Tetragonal TiPtNi2Ge2 from first principles

TiPtNi2Ge2 was derived from TiPdNi2Ge2 (P4mm; itself made from PdNiGe by substitution) by replacing Pd by Pt.

Method
We optimised the atoms and lattice with plane-wave r2SCAN in our DFT code, keeping the symmetry. For comparison we relaxed it with the hybrid HSE06 (our DFT code), PBEsol (our DFT code) and the machine-learned potential PET-OMat-S.

Computing times, on virtual CPUs of a shared AMD EPYC server
Method | k-points | One run
r2SCAN (our DFT code) | 10×10×6 | 63 s on 1 CPU
PBEsol (our DFT code) | 10×10×6 | 40 s on 1 CPU
MN15-L (VASP) | 10×10×6 | not given
r2SCAN (our DFT code, second run) | 10×10×6 | 36 s on 1 CPU
HISS (our DFT code) | 8×8×5 | 67 s on 4 CPUs
HSE06 (our DFT code) | 8×8×5 | 62 s on 4 CPUs
PET-OMat-S | n/a | under 1 s on 1 CPU
PBEsol+DMFT (w2dynamics) | 14×14×8 | not given
One run is the wall time to compute the 6-atom cell from scratch, at fixed geometry with those k-points, plus any analysis of its bands, orbitals and charges, which differs between methods. DMFT's k-points and times are for primitive cells, which can have fewer atoms, and one run covers its bands and all the iterations of its loop.

The properties listed below are for a state with no moment on Ni. HSE06 tends to make a metal's bands too wide and its moments too large, so a GGA is often nearer to measurement. The density of states is a broadened average over interpolated bands, and can be 20% or more from the value at the Fermi level itself.

Properties
Property | r2SCAN | HSE06 | PBEsol | PET-OMat-S
Formation energy (eV/atom) | −0.454 | −0.488 | −0.502 | −0.457
Volume per atom (Å³) | 13.82 | 13.73 | 13.61 | 14.11
Bulk modulus (GPa) | 177 | 179 | 182 | 162
Density of states at E_F (states/eV per atom) | 1.01 | 0.76 | 1.07 | n/a
Shear modulus (GPa) | 38 | n/a | 36 | 49
Debye temperature from elasticity (K) | 273 | n/a | 263 | 309
Highest phonon at Γ (cm⁻¹) | n/a | 291 | 294 | 293

It has no band gap in r2SCAN, and the states at the Fermi level are mainly Ni d and Ti d. It has none in HISS or HSE06 either. Dynamical mean-field theory (PBEsol+DMFT in w2dynamics; U = 8.5 eV and J = 0.93 eV on Ni d; U = 3.7 eV and J = 0.57 eV on Ti d) describes the paramagnet at 600 K. Such results depend on U and J. The paramagnet is a Fermi liquid. It has a mass enhancement of 1.3 and no large unscreened d moment.

Stability
At 0 K, PBEsol finds no imaginary vibration at the zone centre.

Structure
The crystal is tetragonal, P4mm (No. 99), with a = 3.678 Å, c = 6.130 Å. Its sites are Ti 1b (1/2, 1/2, 0.660); Ni 2c (0, 1/2, 0.996); Ge 1b (1/2, 1/2, 0.247), 1a (0, 0, 0.752); Pt 1a (0, 0, 0.349).